Relaxed structures: TiPdSi2

Films of TiPdSi2 with (010) faces were cut to different thicknesses. Each has the bulk's composition, and bare surfaces. Indices refer to the conventional cell of the ordered crystal (P21/m). The in-plane lattice was held at the bulk's, and all atoms relaxed.

TiPdSi2 (P21/m), relaxed in r2SCAN (VASP):
{"group": "P2_1/m", "cell": {"a": 4.876, "b": 3.539, "c": 6.954, "beta": 93.53}, "sites": [["Pd", "2e", 0.1203, 0.75, 0.1651], ["Si", "2e", 0.1325, 0.25, 0.4352], ["Si", "2e", 0.3541, 0.25, 0.9571], ["Ti", "2e", 0.3775, 0.75, 0.6803]]}

TiPdSi2 (P21/m), relaxed in WC (SIESTA):
{"group": "P2_1/m", "cell": {"a": 4.889, "b": 3.519, "c": 6.909, "beta": 93.37}, "sites": [["Pd", "2e", 0.1202, 0.75, 0.1673], ["Si", "2e", 0.1349, 0.25, 0.4361], ["Si", "2e", 0.351, 0.25, 0.9587], ["Ti", "2e", 0.377, 0.75, 0.6806]]}

The (010) surface of TiPdSi2 (P21/m), 3.5 Å film, relaxed in r2SCAN (VASP):
8
Lattice="6.9545 -0.0101 0 -0.2927 4.8671 0 0 0 14.7611" pbc="T T F"
Si 3.291 0.578 6.308
Si 6.748 1.716 6.471
Ti 2.047 2.947 6.622
Pd 5.295 4.524 6.898
Pd 1.367 0.333 7.863
Ti 4.615 1.91 8.139
Si -0.086 3.141 8.29
Si 3.37 4.279 8.454

The (010) surface of TiPdSi2 (P21/m), 3.5 Å film, relaxed in WC (SIESTA):
8
Lattice="6.9083 -0.0027 0 -0.2855 4.8807 0 0 0 14.7611" pbc="T T F"
Si 3.268 0.59 6.287
Si 6.658 1.748 6.439
Ti 2.049 2.969 6.627
Pd 5.275 4.49 6.891
Pd 1.347 0.388 7.871
Ti 4.574 1.909 8.134
Si -0.035 3.13 8.322
Si 3.355 4.288 8.475

The (010) surface of TiPdSi2 (P21/m), 5.3 Å film, relaxed in r2SCAN (VASP):
12
Lattice="6.9545 -0.0101 0 -0.2927 4.8671 0 0 0 16.5223" pbc="T T F"
Si 3.185 0.562 6.267
Si 6.76 1.641 6.544
Ti 2.013 2.915 6.619
Pd 5.265 4.459 6.751
Pd 1.472 0.535 8.261
Ti 4.51 1.876 8.261
Si -0.075 3.271 8.261
Si 3.433 4.247 8.261
Pd 5.265 4.459 9.771
Ti 2.013 2.915 9.904
Si 6.76 1.641 9.978
Si 3.185 0.562 10.255

The (010) surface of TiPdSi2 (P21/m), 5.3 Å film, relaxed in WC (SIESTA):
12
Lattice="6.9083 -0.0027 0 -0.2855 4.8807 0 0 0 16.5223" pbc="T T F"
Si 3.153 0.583 6.269
Si 6.66 1.69 6.463
Ti 2.011 2.939 6.61
Pd 5.295 4.425 6.763
Pd 1.406 0.563 8.261
Ti 4.464 1.881 8.261
Si -0.011 3.227 8.261
Si 3.429 4.268 8.261
Pd 5.295 4.425 9.76
Ti 2.011 2.939 9.912
Si 6.66 1.69 10.059
Si 3.153 0.583 10.253

The (010) surface of TiPdSi2 (P21/m), 7.0 Å film, relaxed in r2SCAN (VASP):
16
Lattice="6.9545 -0.0101 0 -0.2927 4.8671 0 0 0 18.2834" pbc="T T F"
Si 3.115 0.566 6.3
Si 6.745 1.729 6.437
Ti 2.039 2.941 6.555
Pd 5.531 4.419 6.936
Ti 4.577 1.851 8.212
Si 3.531 4.211 8.196
Pd 1.419 0.535 8.263
Si 0.116 3.157 8.277
Si 6.546 1.7 10.007
Pd 5.243 4.322 10.021
Si 3.131 0.646 10.087
Ti 2.085 3.006 10.071
Pd 1.131 0.438 11.347
Ti 4.622 1.916 11.728
Si -0.083 3.128 11.846
Si 3.547 4.291 11.983

The (010) surface of TiPdSi2 (P21/m), 7.0 Å film, relaxed in WC (SIESTA):
16
Lattice="6.9083 -0.0027 0 -0.2855 4.8807 0 0 0 18.2834" pbc="T T F"
Si 3.033 0.602 6.31
Si 6.655 1.778 6.431
Ti 2.013 2.983 6.566
Pd 5.506 4.425 6.915
Ti 4.524 1.862 8.217
Si 3.512 4.23 8.191
Pd 1.351 0.593 8.299
Si 0.125 3.196 8.3
Si 6.497 1.682 9.983
Pd 5.272 4.285 9.984
Si 3.111 0.648 10.092
Ti 2.099 3.016 10.066
Pd 1.117 0.453 11.368
Ti 4.61 1.895 11.717
Si -0.032 3.1 11.852
Si 3.59 4.276 11.974
